Relaxed structures: NbTi3O8

In NbTi3O8, one O atom in 16 (site 2 of 6) was replaced by N, F or Cl. All runs used one cell of 24 atoms, in which the atoms and the lattice relaxed.

N substituting for O (site 2 of 6) in NbTi3O8 (Pmm2), 1 in 16, relaxed in r2SCAN:
24
Lattice="6.0589 3.8362 0.0432 -6.0589 3.8362 -0.0432 0.0645 3.8362 8.9973" pbc="T T T"
O -2.968 3.836 0.731
O 3.054 3.836 0.784
Nb -3.009 5.747 1.217
Nb 3.05 5.761 1.261
O -4.521 5.73 2.274
O -1.51 5.751 2.296
O 1.538 5.778 2.318
O 4.549 5.758 2.339
Ti 0.009 1.907 3.367
Ti 0.009 5.765 3.367
O 0.013 3.836 3.722
O -0.034 7.672 3.719
O 0.088 5.744 5.265
O 0.088 9.601 5.265
Ti 0.059 3.836 5.697
Ti 0.029 7.672 5.729
O -1.485 3.836 6.682
O 1.557 3.836 6.669
N -1.486 7.672 6.683
O 1.597 7.672 6.753
Ti -2.966 7.672 7.637
Ti 3.073 7.672 7.711
O -3.009 5.737 8.22
O 3.05 5.771 8.263

N substituting for O (site 2 of 6) in NbTi3O8 (Pmm2), 1 in 16, relaxed in PBEsol:
24
Lattice="6.0453 3.8266 0.0437 -6.0453 3.8266 -0.0437 0.0651 3.8266 8.9752" pbc="T T T"
O -2.964 3.827 0.733
O 3.048 3.827 0.784
Nb -3.002 5.733 1.213
Nb 3.044 5.746 1.257
O -4.511 5.719 2.271
O -1.507 5.737 2.295
O 4.539 5.743 2.338
O 1.535 5.761 2.315
Ti 0.01 1.903 3.361
Ti 0.01 5.75 3.361
O 0.012 3.827 3.706
O -0.03 7.653 3.702
O 0.086 5.73 5.255
O 0.086 9.576 5.255
Ti 0.058 3.827 5.678
Ti 0.032 7.653 5.71
O 1.556 3.827 6.649
O -1.484 3.827 6.66
N -1.485 7.653 6.659
O 1.589 7.653 6.744
Ti -2.962 7.653 7.622
Ti 3.067 7.653 7.696
O -2.997 5.724 8.198
O 3.049 5.756 8.241

F substituting for O (site 2 of 6) in NbTi3O8 (Pmm2), 1 in 16, relaxed in r2SCAN:
24
Lattice="6.1346 3.8748 -0.0591 -6.1346 3.8748 0.0591 -0.0875 3.8748 8.8818" pbc="T T T"
O 3.058 3.875 0.695
O -3.147 3.875 0.786
Nb 3.048 5.799 1.2
Nb -3.087 5.826 1.259
O 4.586 5.803 2.231
O 1.536 1.989 2.275
O -1.549 5.822 2.29
O 1.536 5.761 2.275
Ti -0.005 1.957 3.316
Ti -0.005 5.792 3.316
O -0.039 3.875 3.689
O 0.071 7.75 3.657
O -0.125 5.819 5.238
O -0.125 9.68 5.238
Ti 0.026 7.75 5.546
Ti -0.111 3.875 5.625
O 1.532 7.75 6.527
O -1.629 3.875 6.629
F -1.623 7.75 6.615
O 1.42 3.875 6.662
Ti 3.021 7.75 7.561
Ti -3.241 7.75 7.691
O -3.098 5.82 8.129
O 3.036 5.805 8.07

F substituting for O (site 2 of 6) in NbTi3O8 (Pmm2), 1 in 16, relaxed in PBEsol:
24
Lattice="6.1256 3.8664 -0.0647 -6.1256 3.8664 0.0647 -0.096 3.8664 8.8323" pbc="T T T"
O 3.05 3.866 0.691
O -3.148 3.866 0.787
Nb 3.039 5.786 1.19
Nb -3.086 5.814 1.255
O 4.577 5.792 2.218
O 1.53 1.982 2.264
O -1.549 5.807 2.282
O 1.53 5.751 2.264
Ti -0.008 1.954 3.303
Ti -0.008 5.779 3.303
O 0.066 7.733 3.622
O -0.038 3.866 3.663
O -0.131 5.806 5.221
O -0.131 9.659 5.221
Ti 0.019 7.733 5.505
Ti -0.114 3.866 5.596
O 1.534 7.733 6.466
O -1.628 3.866 6.6
O 1.414 3.866 6.629
F -1.627 7.733 6.579
Ti 3.009 7.733 7.515
Ti -3.235 7.733 7.654
O 3.018 5.792 8.015
O -3.108 5.808 8.08

Cl substituting for O (site 2 of 6) in NbTi3O8 (Pmm2), 1 in 16, relaxed in r2SCAN:
24
Lattice="6.1369 3.8937 -0.1426 -6.1369 3.8937 0.1426 -0.2101 3.8937 8.5384" pbc="T T T"
O 3.398 3.894 0.591
O -2.861 3.894 1.069
Nb 3.108 5.83 1.067
Nb -3.029 5.851 1.21
O 1.504 2.08 1.945
O 1.504 5.707 1.945
O 4.639 5.79 2.225
O -1.498 5.891 2.367
Ti 0.076 1.991 3.19
Ti 0.076 5.796 3.19
O 0.388 7.787 3.544
O 0.123 3.894 3.575
O -0.056 5.832 5.117
O -0.056 9.743 5.117
Ti -0.082 7.787 5.316
Ti -0.277 3.894 5.49
Cl -2.494 7.787 5.477
O -1.991 3.894 6.01
O 1.209 7.787 6.605
O 0.814 3.894 7.016
Ti 2.897 7.787 7.192
O 2.997 5.829 7.628
Ti -3.633 7.787 7.663
O -3.14 5.852 7.77

Cl substituting for O (site 2 of 6) in NbTi3O8 (Pmm2), 1 in 16, relaxed in PBEsol:
24
Lattice="6.166 3.8931 -0.1407 -6.166 3.8931 0.1407 -0.2106 3.8931 8.4462" pbc="T T T"
O 3.404 3.893 0.604
O -2.92 3.893 1.094
Nb 3.108 5.83 1.058
Nb -3.058 5.85 1.199
O 1.502 2.081 1.932
O 1.502 5.706 1.932
O 4.655 5.803 2.189
O -1.511 5.877 2.33
Ti 0.061 1.99 3.153
Ti 0.061 5.796 3.153
O 0.121 3.893 3.523
O 0.37 7.786 3.472
O -0.057 5.834 5.076
O -0.057 9.739 5.076
Ti -0.076 7.786 5.245
Ti -0.269 3.893 5.428
Cl -2.462 7.786 5.447
O -1.969 3.893 5.969
O 1.247 7.786 6.495
O 0.859 3.893 6.924
Ti 2.915 7.786 7.121
O 3.005 5.827 7.531
Ti -3.63 7.786 7.588
O -3.161 5.853 7.672
